Relaxed structures: LuYAl2O6

In LuYAl2O6, every Lu atom was replaced by Sc or Ti. Each began in the structure of LuYAl2O6, and the atoms and the lattice relaxed within its symmetry.

LuYAl2O6 (P4/mmm), unstable to distortion according to a learned potential, relaxed in PBEsol (VASP):
{"group": "P4/mmm", "cell": {"a": 3.667, "c": 7.333}, "sites": [["Al", "2g", 0, 0, 0.251], ["Lu", "1d", 0.5, 0.5, 0.5], ["O", "1a", 0, 0, 0], ["O", "1b", 0, 0, 0.5], ["O", "4i", 0, 0.5, 0.2514], ["Y", "1c", 0.5, 0.5, 0]]}

ScYAl2O6 (P4/mmm), unstable to distortion according to a learned potential, relaxed in PBEsol (VASP):
{"group": "P4/mmm", "cell": {"a": 3.645, "c": 7.287}, "sites": [["Al", "2g", 0, 0, 0.2534], ["O", "1a", 0, 0, 0], ["O", "1b", 0, 0, 0.5], ["O", "4i", 0, 0.5, 0.254], ["Sc", "1d", 0.5, 0.5, 0.5], ["Y", "1c", 0.5, 0.5, 0]]}

TiYAl2O6 (P4/mmm), spin-polarized, unstable to distortion according to a learned potential, relaxed in PBEsol (VASP):
{"group": "P4/mmm", "cell": {"a": 3.643, "c": 7.241}, "sites": [["Al", "2g", 0, 0, 0.2547], ["O", "1a", 0, 0, 0], ["O", "1b", 0, 0, 0.5], ["O", "4i", 0, 0.5, 0.2557], ["Ti", "1d", 0.5, 0.5, 0.5], ["Y", "1c", 0.5, 0.5, 0]]}

TiYAl2O6 (P4/mmm), held on the lattice of LuYAl2O6, spin-polarized, relaxed in PBEsol (VASP):
{"group": "P4/mmm", "cell": {"a": 3.667, "c": 7.333}, "sites": [["Al", "2g", 0, 0, 0.255], ["O", "1a", 0, 0, 0], ["O", "1b", 0, 0, 0.5], ["O", "4i", 0, 0.5, 0.2553], ["Ti", "1d", 0.5, 0.5, 0.5], ["Y", "1c", 0.5, 0.5, 0]]}
